Relaxed structures: Hf3Se5S

In a sheet of Hf3Se5S, one S atom in 4 was replaced by As or Te. All runs used one cell of 36 atoms, in which the atoms and the in-plane lattice relaxed.

A sheet of Hf3Se5S, relaxed in r2SCAN (VASP):
36
Lattice="12.9693 0 0 -6.4847 11.2318 0 0 0 16.1783" pbc="T T F"
Se 2.162 0 6.526
Se 8.646 0 6.526
Se 2.162 3.744 6.526
Se 8.646 3.744 6.526
Se -1.081 5.616 6.526
Se 5.404 5.616 6.526
Se -1.081 9.36 6.526
Se 5.404 9.36 6.526
S -1.081 1.872 6.718
S 5.404 1.872 6.718
S -4.323 7.488 6.718
S 2.162 7.488 6.718
Hf -0.011 0.019 8.081
Hf 6.473 0.019 8.081
Hf 3.265 1.872 8.081
Hf 9.749 1.872 8.081
Hf -0.011 3.725 8.081
Hf 6.474 3.725 8.081
Hf -3.253 5.635 8.081
Hf 3.231 5.635 8.081
Hf 0.022 7.488 8.081
Hf 6.507 7.488 8.081
Hf -3.253 9.34 8.081
Hf 3.231 9.34 8.081
Se 1.097 1.872 9.648
Se 7.582 1.872 9.648
Se -2.17 3.758 9.648
Se 4.315 3.758 9.648
Se 1.072 5.601 9.648
Se 7.557 5.601 9.648
Se -2.145 7.488 9.648
Se 4.34 7.488 9.648
Se -5.412 9.374 9.648
Se 1.072 9.374 9.648
Se -2.17 11.217 9.648
Se 4.315 11.217 9.648

A sheet of Hf3Se5S, relaxed in optB88-vdW (CP2K):
36
Lattice="12.9659 0 0 -6.483 11.2288 0 0 0 16.1783" pbc="T T F"
Se 2.161 0 6.498
Se 8.644 0 6.498
Se 2.161 3.743 6.498
Se 8.644 3.743 6.498
Se -1.08 5.614 6.498
Se 5.402 5.614 6.498
Se -1.08 9.357 6.498
Se 5.402 9.357 6.498
S -1.08 1.871 6.705
S 5.402 1.871 6.705
S -4.322 7.486 6.705
S 2.161 7.486 6.705
Hf -0.011 0.019 8.079
Hf 6.472 0.019 8.079
Hf 3.263 1.871 8.079
Hf 9.746 1.871 8.079
Hf -0.011 3.724 8.079
Hf 6.472 3.724 8.079
Hf -3.252 5.633 8.079
Hf 3.231 5.633 8.079
Hf 0.022 7.486 8.079
Hf 6.505 7.486 8.079
Hf -3.252 9.339 8.079
Hf 3.231 9.339 8.079
Se 1.097 1.871 9.673
Se 7.58 1.871 9.673
Se -2.169 3.757 9.673
Se 4.314 3.757 9.673
Se 1.072 5.6 9.673
Se 7.555 5.6 9.673
Se -2.144 7.486 9.673
Se 4.339 7.486 9.673
Se -5.411 9.372 9.673
Se 1.072 9.372 9.673
Se -2.169 11.214 9.673
Se 4.314 11.214 9.673

As substituting for S in a sheet of Hf3Se5S, 1 in 4, relaxed in r2SCAN (VASP):
36
Lattice="12.9352 0 0 -6.4676 11.2022 0 0 0 16.1783" pbc="T T F"
As -1.078 1.867 6.472
Se 2.181 3.739 6.522
Se 8.607 3.753 6.522
Se -1.086 5.625 6.522
Se 5.39 5.601 6.542
Se -1.078 9.335 6.542
Se 5.381 9.311 6.522
Se -4.287 11.198 6.522
Se 2.139 11.183 6.522
S 5.396 1.867 6.727
S -4.315 7.473 6.727
S 2.153 7.463 6.727
Hf -0.028 0.048 8.048
Hf 9.757 1.867 8.048
Hf -0.028 3.686 8.048
Hf 6.464 0.023 8.1
Hf 3.251 1.867 8.085
Hf 6.464 3.711 8.1
Hf -3.243 5.616 8.085
Hf 3.215 5.616 8.1
Hf 0.022 7.46 8.1
Hf 6.49 7.476 8.1
Hf -3.252 9.32 8.1
Hf 3.225 9.32 8.085
Se 1.098 1.867 9.651
Se 7.573 1.867 9.662
Se 4.302 3.746 9.671
Se -2.166 3.751 9.651
Se 1.064 5.578 9.662
Se 7.54 5.587 9.671
Se -2.141 7.465 9.671
Se 4.327 7.471 9.671
Se 1.073 9.35 9.671
Se -5.403 9.359 9.662
Se -2.166 11.191 9.671
Se 4.302 11.185 9.651

As substituting for S in a sheet of Hf3Se5S, 1 in 4, relaxed in PBEsol (GPAW):
36
Lattice="12.7376 0 0 -6.3688 11.0311 0 0 0 16.1783" pbc="T T F"
Se 2.145 -0.001 6.495
As -1.061 1.839 6.45
Se 2.145 3.678 6.495
Se 8.48 3.695 6.495
Se -1.072 5.535 6.495
Se 5.307 5.516 6.515
Se -1.061 9.193 6.515
Se 5.297 9.173 6.495
Se 2.111 11.013 6.495
S 5.315 1.839 6.699
S 2.119 7.348 6.699
S -4.25 7.361 6.699
Hf -0.025 0.042 8.054
Hf 6.369 0.02 8.097
Hf 3.202 1.839 8.085
Hf 9.602 1.839 8.054
Hf -0.025 3.635 8.054
Hf 6.369 3.657 8.097
Hf -3.193 5.531 8.085
Hf 3.167 5.525 8.097
Hf 0.017 7.344 8.097
Hf 6.386 7.365 8.097
Hf -3.202 9.183 8.097
Hf 3.175 9.177 8.085
Se 1.083 1.839 9.681
Se 7.462 1.839 9.688
Se -2.134 3.696 9.681
Se 4.239 3.688 9.696
Se 1.046 5.488 9.688
Se 7.424 5.504 9.696
Se -2.11 7.354 9.696
Se 4.259 7.354 9.696
Se -5.323 9.22 9.688
Se 1.055 9.204 9.696
Se -2.13 11.02 9.696
Se 4.235 11.013 9.681

As substituting for S in a sheet of Hf3Se5S, 1 in 4, relaxed in optB88-vdW (CP2K):
36
Lattice="12.9312 0 0 -6.4656 11.1987 0 0 0 16.1783" pbc="T T F"
As -1.078 1.866 6.435
Se 2.183 3.742 6.492
Se 8.599 3.753 6.492
Se -1.084 5.628 6.492
Se 5.388 5.599 6.519
Se -1.078 9.332 6.519
Se 5.382 9.303 6.492
Se -4.282 11.19 6.492
Se 2.133 11.179 6.492
S 5.394 1.866 6.716
S -4.313 7.471 6.716
S 2.152 7.46 6.716
Hf -0.027 0.046 8.04
Hf 9.752 1.866 8.04
Hf -0.027 3.687 8.04
Hf 6.458 0.023 8.105
Hf 3.245 1.866 8.077
Hf 6.458 3.71 8.105
Hf -3.239 5.61 8.077
Hf 3.216 5.618 8.105
Hf 0.024 7.461 8.105
Hf 6.49 7.471 8.105
Hf -3.249 9.314 8.105
Hf 3.227 9.322 8.077
Se 1.095 1.866 9.673
Se 7.574 1.866 9.689
Se -2.164 3.748 9.673
Se 4.297 3.742 9.699
Se 1.062 5.573 9.689
Se 7.542 5.583 9.699
Se -2.141 7.459 9.699
Se 4.325 7.473 9.699
Se 1.076 9.348 9.699
Se -5.403 9.359 9.689
Se -2.169 11.19 9.699
Se 4.301 11.183 9.673

Te substituting for S in a sheet of Hf3Se5S, 1 in 4, relaxed in r2SCAN (VASP):
36
Lattice="13.0191 0 0 -6.5095 11.2749 0 0 0 16.1783" pbc="T T F"
Te -1.085 1.879 6.2
Se 2.217 3.779 6.542
Se 8.638 3.789 6.542
Se -1.09 5.689 6.542
Se 5.419 9.344 6.542
Se 2.128 11.244 6.542
Se -4.292 11.254 6.542
Se 5.425 5.637 6.561
Se -1.085 9.396 6.561
S 5.427 1.879 6.752
S -4.341 7.519 6.752
S 2.169 7.515 6.752
Hf 6.487 0.014 8.116
Hf 3.281 1.879 8.093
Hf 9.728 1.879 8.067
Hf 6.487 3.744 8.116
Hf 0.018 3.79 8.067
Hf -3.268 5.66 8.093
Hf 3.254 5.664 8.116
Hf 0.024 7.529 8.116
Hf 6.533 7.504 8.116
Hf -3.256 9.369 8.116
Hf 3.242 9.373 8.093
Hf -6.491 11.244 8.067
Se 10.86 0.019 9.597
Se 1.063 1.879 9.597
Se -2.159 3.739 9.597
Se 7.604 1.879 9.66
Se 4.32 3.769 9.676
Se 1.08 5.629 9.66
Se 7.595 5.615 9.676
Se -2.15 7.505 9.676
Se 4.359 7.528 9.676
Se -5.43 9.404 9.66
Se 1.085 9.419 9.676
Se -2.19 11.264 9.676

Te substituting for S in a sheet of Hf3Se5S, 1 in 4, relaxed in PBEsol (GPAW):
36
Lattice="12.8277 0 0 -6.4139 11.1091 0 0 0 16.1783" pbc="T T F"
Te -1.069 1.852 6.201
Se 2.177 3.715 6.519
Se 8.521 3.731 6.519
Se -1.078 5.595 6.519
Se 5.345 5.555 6.527
Se 5.336 9.217 6.519
Se -1.069 9.258 6.527
Se -4.236 11.097 6.519
Se 2.108 11.081 6.519
S 5.346 1.852 6.721
S -4.277 7.407 6.721
S 2.137 7.405 6.721
Hf 6.396 0.012 8.107
Hf 3.234 1.852 8.094
Hf 9.588 1.852 8.081
Hf 0.016 3.731 8.081
Hf 6.396 3.691 8.107
Hf -3.22 5.578 8.094
Hf 3.205 5.576 8.107
Hf 0.019 7.415 8.107
Hf 6.433 7.397 8.107
Hf -3.209 9.236 8.107
Hf 3.194 9.234 8.094
Hf -6.398 11.081 8.081
Se 10.699 0.016 9.636
Se 1.051 1.852 9.636
Se -2.129 3.687 9.636
Se 7.488 1.852 9.681
Se 4.26 3.717 9.697
Se 1.066 5.55 9.681
Se 7.479 5.534 9.697
Se -2.118 7.399 9.697
Se 4.296 7.413 9.697
Se -5.348 9.262 9.681
Se 1.065 9.278 9.697
Se -2.154 11.096 9.697

Te substituting for S in a sheet of Hf3Se5S, 1 in 4, relaxed in optB88-vdW (CP2K):
36
Lattice="13.0156 0 0 -6.5078 11.2718 0 0 0 16.1783" pbc="T T F"
Te -1.085 1.879 6.163
Se 2.222 3.782 6.512
Se 8.629 3.791 6.512
Se 5.423 5.636 6.542
Se -1.09 5.694 6.512
Se 5.418 9.335 6.512
Se -1.085 9.393 6.542
Se -4.285 11.247 6.512
Se 2.121 11.238 6.512
S 5.43 1.879 6.743
S -4.342 7.521 6.743
S 2.166 7.509 6.743
Hf 6.485 0.013 8.124
Hf 3.28 1.879 8.083
Hf 9.726 1.879 8.053
Hf 6.485 3.744 8.124
Hf 0.018 3.788 8.053
Hf -3.267 5.658 8.083
Hf 3.254 5.662 8.124
Hf 0.022 7.527 8.124
Hf 6.53 7.502 8.124
Hf -3.254 9.367 8.124
Hf 3.241 9.371 8.083
Hf -6.49 11.241 8.053
Se 10.858 0.021 9.613
Se 1.06 1.879 9.613
Se -2.157 3.736 9.613
Se 7.61 1.879 9.686
Se 4.316 3.765 9.706
Se 1.076 5.62 9.686
Se 7.597 5.613 9.706
Se -2.152 7.499 9.706
Se 4.356 7.53 9.706
Se -5.432 9.409 9.686
Se 1.089 9.416 9.706
Se -2.192 11.264 9.706
